Relaxed structures: Ir2InGa

In Ir2InGa, one Ga atom in 8 was replaced by Al, Tl or Pb. All runs used one cell of 32 atoms, in which the atoms and the lattice relaxed.

Ir2InGa (P4/mmm), relaxed in r2SCAN:
{"group": "P4/mmm", "cell": {"a": 2.989, "c": 6.853}, "sites": [["Ga", "1d", 0.5, 0.5, 0.5], ["In", "1c", 0.5, 0.5, 0], ["Ir", "2g", 0, 0, 0.2778]]}

Ir2InGa (P4/mmm), relaxed in PBEsol:
{"group": "P4/mmm", "cell": {"a": 2.977, "c": 6.835}, "sites": [["Ga", "1d", 0.5, 0.5, 0.5], ["In", "1c", 0.5, 0.5, 0], ["Ir", "2g", 0, 0, 0.2774]]}

Ir2InGa (P4/mmm), relaxed in HSE06:
{"group": "P4/mmm", "cell": {"a": 2.986, "c": 6.828}, "sites": [["Ga", "1d", 0.5, 0.5, 0.5], ["In", "1c", 0.5, 0.5, 0], ["Ir", "2g", 0, 0, 0.2775]]}

Al substituting for Ga in Ir2InGa (P4/mmm), 1 in 8, relaxed in r2SCAN:
{"group": "I4/mmm", "cell": {"a": 8.451, "c": 13.691}, "sites": [["Al", "2a", 0, 0, 0], ["Ga", "2b", 0, 0, 0.5], ["Ga", "4c", 0, 0.5, 0], ["Ga", "8h", 0.2489, 0.2489, 0], ["In", "4d", 0, 0.5, 0.25], ["In", "4e", 0, 0, 0.2496], ["In", "8f", 0.25, 0.25, 0.25], ["Ir", "16n", 0, 0.2495, 0.1111], ["Ir", "16n", 0, 0.2501, 0.389]]}

Al substituting for Ga in Ir2InGa (P4/mmm), 1 in 8, relaxed in PBEsol:
{"group": "I4/mmm", "cell": {"a": 8.42, "c": 13.656}, "sites": [["Al", "2a", 0, 0, 0], ["Ga", "2b", 0, 0, 0.5], ["Ga", "4c", 0, 0.5, 0], ["Ga", "8h", 0.249, 0.249, 0], ["In", "4d", 0, 0.5, 0.25], ["In", "4e", 0, 0, 0.2497], ["In", "8f", 0.25, 0.25, 0.25], ["Ir", "16n", 0, 0.2496, 0.1114], ["Ir", "16n", 0, 0.2501, 0.3888]]}

Al substituting for Ga in Ir2InGa (P4/mmm), 1 in 8, relaxed in HSE06:
{"group": "I4/mmm", "cell": {"a": 8.444, "c": 13.636}, "sites": [["Al", "2a", 0, 0, 0], ["Ga", "2b", 0, 0, 0.5], ["Ga", "4c", 0, 0.5, 0], ["Ga", "8h", 0.2491, 0.2491, 0], ["In", "4d", 0, 0.5, 0.25], ["In", "4e", 0, 0, 0.2496], ["In", "8f", 0.25, 0.25, 0.25], ["Ir", "16n", 0, 0.2493, 0.1111], ["Ir", "16n", 0, 0.2501, 0.3888]]}

Tl substituting for Ga in Ir2InGa (P4/mmm), 1 in 8, relaxed in r2SCAN:
{"group": "I4/mmm", "cell": {"a": 8.501, "c": 13.798}, "sites": [["Ga", "2b", 0, 0, 0.5], ["Ga", "4c", 0, 0.5, 0], ["Ga", "8h", 0.2486, 0.2486, 0.5], ["In", "4d", 0, 0.5, 0.25], ["In", "4e", 0, 0, 0.2507], ["In", "8f", 0.25, 0.25, 0.25], ["Ir", "16n", 0, 0.2486, 0.3895], ["Ir", "16n", 0, 0.259, 0.1156], ["Tl", "2a", 0, 0, 0]]}

Tl substituting for Ga in Ir2InGa (P4/mmm), 1 in 8, relaxed in PBEsol:
{"group": "I4/mmm", "cell": {"a": 8.47, "c": 13.752}, "sites": [["Ga", "2b", 0, 0, 0.5], ["Ga", "4c", 0, 0.5, 0], ["Ga", "8h", 0.2489, 0.2489, 0.5], ["In", "4d", 0, 0.5, 0.25], ["In", "4e", 0, 0, 0.2506], ["In", "8f", 0.25, 0.25, 0.25], ["Ir", "16n", 0, 0.2486, 0.3893], ["Ir", "16n", 0, 0.2588, 0.1158], ["Tl", "2a", 0, 0, 0]]}

Tl substituting for Ga in Ir2InGa (P4/mmm), 1 in 8, relaxed in HSE06:
{"group": "I4/mmm", "cell": {"a": 8.487, "c": 13.755}, "sites": [["Ga", "2b", 0, 0, 0.5], ["Ga", "4c", 0, 0.5, 0], ["Ga", "8h", 0.2488, 0.2488, 0.5], ["In", "4d", 0, 0.5, 0.25], ["In", "4e", 0, 0, 0.2507], ["In", "8f", 0.25, 0.25, 0.25], ["Ir", "16n", 0, 0.2486, 0.3893], ["Ir", "16n", 0, 0.2586, 0.1157], ["Tl", "2a", 0, 0, 0]]}

Pb substituting for Ga in Ir2InGa (P4/mmm), 1 in 8, relaxed in r2SCAN:
{"group": "I4/mmm", "cell": {"a": 8.488, "c": 13.884}, "sites": [["Ga", "2b", 0, 0, 0.5], ["Ga", "4c", 0, 0.5, 0], ["Ga", "8h", 0.2464, 0.2464, 0.5], ["In", "4d", 0, 0.5, 0.25], ["In", "4e", 0, 0, 0.2519], ["In", "8f", 0.25, 0.25, 0.25], ["Ir", "16n", 0, 0.2493, 0.3894], ["Ir", "16n", 0, 0.2581, 0.1148], ["Pb", "2a", 0, 0, 0]]}

Pb substituting for Ga in Ir2InGa (P4/mmm), 1 in 8, relaxed in PBEsol:
{"group": "I4/mmm", "cell": {"a": 8.464, "c": 13.821}, "sites": [["Ga", "2b", 0, 0, 0.5], ["Ga", "4c", 0, 0.5, 0], ["Ga", "8h", 0.2468, 0.2468, 0.5], ["In", "4d", 0, 0.5, 0.25], ["In", "4e", 0, 0, 0.2514], ["In", "8f", 0.25, 0.25, 0.25], ["Ir", "16n", 0, 0.2491, 0.389], ["Ir", "16n", 0, 0.2585, 0.1151], ["Pb", "2a", 0, 0, 0]]}

Pb substituting for Ga in Ir2InGa (P4/mmm), 1 in 8, relaxed in HSE06:
{"group": "I4/mmm", "cell": {"a": 8.477, "c": 13.828}, "sites": [["Ga", "2b", 0, 0, 0.5], ["Ga", "4c", 0, 0.5, 0], ["Ga", "8h", 0.2464, 0.2464, 0.5], ["In", "4d", 0, 0.5, 0.25], ["In", "4e", 0, 0, 0.2521], ["In", "8f", 0.25, 0.25, 0.25], ["Ir", "16n", 0, 0.2494, 0.3891], ["Ir", "16n", 0, 0.2574, 0.1148], ["Pb", "2a", 0, 0, 0]]}
